Relaxed structures: Ba2AlNbO6

One point defect at a time was put into Ba2AlNbO6: O vacancy (next to 2 Al); Nb vacancy. The perfect cell has 40 atoms. Its lattice was held, and the atoms relaxed.

A neutral O vacancy (next to 2 Al) in Ba2AlNbO6 (P4/mmm), 40-atom cell, spin-polarized, relaxed in r2SCAN:
{"group": "Immm", "cell": {"a": 8.024, "b": 8.024, "c": 15.996}, "sites": [["Al", "4e", 0.2194, 0, 0], ["Al", "4f", 0.2438, 0, 0.5], ["Ba", "8l", 0, 0.2441, 0.3803], ["Ba", "8l", 0, 0.2567, 0.1181], ["Nb", "8m", 0.2494, 0.5, 0.2517], ["O", "2a", 0, 0, 0], ["O", "2c", 0, 0, 0.5], ["O", "2d", 0, 0.5, 0], ["O", "4i", 0, 0, 0.2476], ["O", "4j", 0, 0.5, 0.2496], ["O", "8k", 0.25, 0.25, 0.25], ["O", "8m", 0.2427, 0.5, 0.3779], ["O", "8m", 0.2486, 0, 0.3766], ["O", "8n", 0.2389, 0.2668, 0.5]]}

A neutral O vacancy (next to 2 Al) in Ba2AlNbO6 (P4/mmm), 40-atom cell, spin-polarized, relaxed in PBEsol:
{"group": "Immm", "cell": {"a": 7.986, "b": 7.986, "c": 15.905}, "sites": [["Al", "4e", 0.221, 0, 0], ["Al", "4f", 0.2443, 0, 0.5], ["Ba", "8l", 0, 0.2427, 0.3798], ["Ba", "8l", 0, 0.2567, 0.1181], ["Nb", "8m", 0.249, 0.5, 0.252], ["O", "2a", 0, 0, 0], ["O", "2c", 0, 0, 0.5], ["O", "2d", 0, 0.5, 0], ["O", "4i", 0, 0, 0.2465], ["O", "4j", 0, 0.5, 0.2497], ["O", "8k", 0.25, 0.25, 0.25], ["O", "8m", 0.2402, 0.5, 0.3787], ["O", "8m", 0.2487, 0, 0.3757], ["O", "8n", 0.2392, 0.2636, 0.5]]}

A neutral Nb vacancy in Ba2AlNbO6 (P4/mmm), 40-atom cell, spin-polarized, relaxed in r2SCAN:
{"group": "I4/mmm", "cell": {"a": 8.024, "c": 15.996}, "sites": [["Al", "4d", 0, 0.5, 0.25], ["Al", "4e", 0, 0, 0.2355], ["Ba", "16m", 0.2374, 0.2374, 0.3725], ["Nb", "2a", 0, 0, 0], ["Nb", "4c", 0, 0.5, 0], ["O", "4e", 0, 0, 0.122], ["O", "4e", 0, 0, 0.3466], ["O", "8g", 0, 0.5, 0.1287], ["O", "8i", 0, 0.2475, 0], ["O", "8j", 0, 0.2646, 0.5], ["O", "16n", 0, 0.2514, 0.2436]]}

A neutral Nb vacancy in Ba2AlNbO6 (P4/mmm), 40-atom cell, spin-polarized, relaxed in PBEsol:
{"group": "I4/mmm", "cell": {"a": 7.986, "c": 15.905}, "sites": [["Al", "4d", 0, 0.5, 0.25], ["Al", "4e", 0, 0, 0.2624], ["Ba", "16m", 0.2366, 0.2366, 0.1277], ["Nb", "2b", 0, 0, 0.5], ["Nb", "4c", 0, 0.5, 0], ["O", "4e", 0, 0, 0.149], ["O", "4e", 0, 0, 0.3777], ["O", "8g", 0, 0.5, 0.128], ["O", "8i", 0, 0.263, 0], ["O", "8j", 0, 0.2481, 0.5], ["O", "16n", 0, 0.252, 0.2561]]}
